Triclinic Cu2InAlTeSe3 from first principles

This crystal was built from Cu2InAlSSe3 (P1) by replacing S by Te.

Method
Our DFT code relaxed the cell in r2SCAN, with our DFT code's soft PAW datasets, plane waves to 500 eV, Gaussian smearing of 0.02 eV. A copy was also relaxed with the hybrid HSE06 (our DFT code) and PBEsol (our DFT code).

Computing times, on virtual CPUs of a shared AMD EPYC server
Method | k-points | One run
r2SCAN (our DFT code) | 5×5×5 | 2.4 min on 1 CPU
PBEsol (our DFT code) | 5×5×5 | 88 s on 1 CPU
r2SCAN+D3(BJ) (VASP) | 5×5×5 | not given
HLE17 (VASP) | 5×5×5 | not given
HSE06 (our DFT code) | 5×5×5 | 1.7 min on 4 CPUs
HSE12s (VASP) | 3×3×3 | not given
One run is the wall time to compute the 8-atom cell from scratch, at fixed geometry with those k-points, plus any analysis of its bands, orbitals and charges, which differs between methods.

Spin-orbit coupling is left out of the properties listed below, though the crystal holds Te.

Structure
The crystal is triclinic, P1 (No. 1), with a = 5.804 Å, b = 5.815 Å, c = 7.075 Å, α = 65.9°, β = 66.1°, γ = 89.9°. Its sites are Al (0.493, 0.488, 0.021); Te (0.862, 0.895, 0.773); Cu (0.017, 0.011, 0.021), (0.754, 0.275, 0.497); Se (0.128, 0.620, 0.248), (0.650, 0.151, 0.249), (0.392, 0.357, 0.776); In (0.272, 0.747, 0.505). Al has 3 Se at 2.41 to 2.43 and 1 Te at 2.62 Å; In has 3 Se at 2.62 to 2.63 and 1 Te at 2.77 Å; Cu has 3 Se at 2.42 to 2.46 and 1 Te at 2.56 to 2.57 Å.

Stability
At 0 K, r2SCAN finds no imaginary vibration at the zone centre.

Properties
Property | r2SCAN | HSE06 | PBEsol
Band gap (eV) | 0.70 | 1.44 | 0.28
Formation energy (eV/atom) | −0.575 | −0.631 | −0.426
Volume per atom (Å³) | 24.43 | 24.75 | 23.94
Bulk modulus (GPa) | n/a | n/a | 64
Harmonic-mean electron mass (m_e) | 0.101 | n/a | n/a
Harmonic-mean hole mass (m_e) | 0.30 | n/a | n/a

In r2SCAN the gap is direct; the valence edge is mainly Cu d and Se p.